Magnetic moments of ScCd3MnO6 (R-3c)

The starting structure is that of Ca3ScCoO6 (R-3c), with Co replaced by Mn, and Ca replaced by Cd.

VASP relaxed the atoms and the lattice in PBE+U, with PBE PAW potentials (O, Sc_sv, Mn_pv, Cd), a 520 eV cutoff, Gaussian smearing of 0.05 eV, U = 3.9 eV on Mn d and 4×4×4 k-points along the computed cell's own vectors. r2SCAN was run once at that geometry, with no U, from the same starting spins. The spins are collinear and spin–orbit coupling is left out, so no moment has an orbital part. An atom's moment is the part within a sphere round it, so the atoms' moments needn't add up to the cell's. In a test, such moments on V to Ni lay typically 0.2 to 0.4 μB from measured ordered moments. In a test, a search of spin orders like the one below ended with antiparallel spins for three in four known antiferromagnets, and with parallel ones for seven in eight ferromagnets.

Computing times, on virtual CPUs of a shared server
Method | k-points | Work | Runs | Total CPU time
PBE+U (VASP) | 4×4×4 | 1 cell of 22 atoms, relaxed | 7 | 2 h
r2SCAN (VASP) | 4×4×4 | 1 cell of 22 atoms, fixed geometry | 1 | 30 min
A total includes any relaxation, mostly from another method's geometry, and further runs for band edges, spin states, other properties or references, whose cells and meshes can differ.

A machine-learned potential finds that the relaxed structure, once disturbed, distorts and gains about 59 meV per atom or more. In a metal, r2SCAN tends to overstate moments. The PBE+U formation energy is against the pure elements, each relaxed by the same method but with no U on Mn. It includes the fitted corrections of Wang et al. (2021) that the Materials Project uses: −0.687 eV for each O and −1.668 eV for each Mn. In a test on known compounds, such values lay typically 0.05 eV per atom from measured enthalpies, and over 0.18 in one case of ten. It doesn't show whether the crystal is stable against other compounds.

The crystal is trigonal, R-3c (No. 167, hexagonal axes), with a = 9.328 Å, c = 10.968 Å. These and the sites are of the conventional cell, and the computed one has 22 atoms.

Element | Site | Position | Spin moment in PBE+U (μB) | Spin moment in r2SCAN (μB)
O | 36f | 0.1698, 0.1681, 0.1188 | −0.03 | 0.00
Sc | 6a | 0, 0, 1/4 | 0.02 | 0.01
Mn | 6b | 0, 0, 0 | 3.96 | 3.71
Cd | 18e | 0, 0.6326, 1/4 | 0.02 | 0.02

Property | Method and value
Net spin moment of the 22-atom cell | PBE+U gives 7.97 μB, r2SCAN gives 7.97 μB
Formation energy | PBE+U gives −1.904 eV/atom
Volume | PBE+U gives 12.52 Å³ per atom

In PBE+U the state given has parallel spins, and no gap or one of under 0.1 eV. Its spins started with sizes of 5 μB on Mn. The crystal was first relaxed from a start with parallel spins, and one other pattern of signs was then tried at that geometry. The first state is the one given. The other had antiparallel spins that cancel, and lay 218 meV per atom of Mn above it. An order that wasn't tried may lie lower. The relaxation kept the symmetry of the atoms and their starting spins. Any distortions of under 0.02 Å were then averaged out.